Relaxed structures: TaPt2Ni

In TaPt2Ni, a fraction x of the Ta atoms was replaced by V. Every composition used one cell of 16 atoms with 4 of these sites, and the atoms and the lattice relaxed.

TaPt2Ni (F222), relaxed in r2SCAN:
{"group": "F222", "cell": {"a": 5.418, "b": 5.419, "c": 7.913}, "sites": [["Ni", "4c", 0.25, 0.25, 0.25], ["Pt", "4b", 0, 0, 0.5], ["Pt", "4d", 0.25, 0.25, 0.75], ["Ta", "4a", 0, 0, 0]]}

TaPt2Ni (F222), relaxed in PBEsol:
{"group": "F222", "cell": {"a": 5.4, "b": 5.401, "c": 7.864}, "sites": [["Ni", "4c", 0.25, 0.25, 0.25], ["Pt", "4b", 0, 0, 0.5], ["Pt", "4d", 0.25, 0.25, 0.75], ["Ta", "4a", 0, 0, 0]]}

Ta3VPt8Ni4 (I222), spin-polarized, relaxed in PBEsol:
{"group": "I222", "cell": {"a": 5.371, "b": 7.818, "c": 10.737}, "sites": [["Ni", "8k", 0.2482, 0.2476, 0.8757], ["Pt", "2b", 0, 0.5, 0.5], ["Pt", "2d", 0, 0.5, 0], ["Pt", "4i", 0, 0, 0.249], ["Pt", "8k", 0.2471, 0.248, 0.1235], ["Ta", "2c", 0, 0, 0.5], ["Ta", "4j", 0, 0.5, 0.2502], ["V", "2a", 0, 0, 0]]}

TaVPt4Ni2 (C222), spin-polarized, relaxed in PBEsol:
{"group": "C222", "cell": {"a": 5.334, "b": 7.777, "c": 5.337}, "sites": [["Ni", "4k", 0.25, 0.25, 0.7525], ["Pt", "2b", 0, 0.5, 0], ["Pt", "2d", 0, 0, 0.5], ["Pt", "4k", 0.25, 0.25, 0.2443], ["Ta", "2c", 0, 0.5, 0.5], ["V", "2a", 0, 0, 0]]}

TaV3Pt8Ni4 (I222), spin-polarized, relaxed in PBEsol:
{"group": "I222", "cell": {"a": 5.297, "b": 7.741, "c": 10.589}, "sites": [["Ni", "8k", 0.2485, 0.2529, 0.6255], ["Pt", "2a", 0, 0, 0], ["Pt", "2c", 0, 0, 0.5], ["Pt", "4j", 0, 0.5, 0.2509], ["Pt", "8k", 0.2475, 0.2521, 0.3737], ["Ta", "2d", 0, 0.5, 0], ["V", "2b", 0, 0.5, 0.5], ["V", "4i", 0, 0, 0.2497]]}

VPt2Ni (F222), relaxed in r2SCAN:
{"group": "F222", "cell": {"a": 5.268, "b": 5.269, "c": 7.762}, "sites": [["Ni", "4c", 0.25, 0.25, 0.25], ["Pt", "4b", 0, 0, 0.5], ["Pt", "4d", 0.25, 0.25, 0.75], ["V", "4a", 0, 0, 0]]}

VPt2Ni (F222), relaxed in PBEsol:
{"group": "F222", "cell": {"a": 5.252, "b": 5.252, "c": 7.701}, "sites": [["Ni", "4c", 0.25, 0.25, 0.25], ["Pt", "4b", 0, 0, 0.5], ["Pt", "4d", 0.25, 0.25, 0.75], ["V", "4a", 0, 0, 0]]}
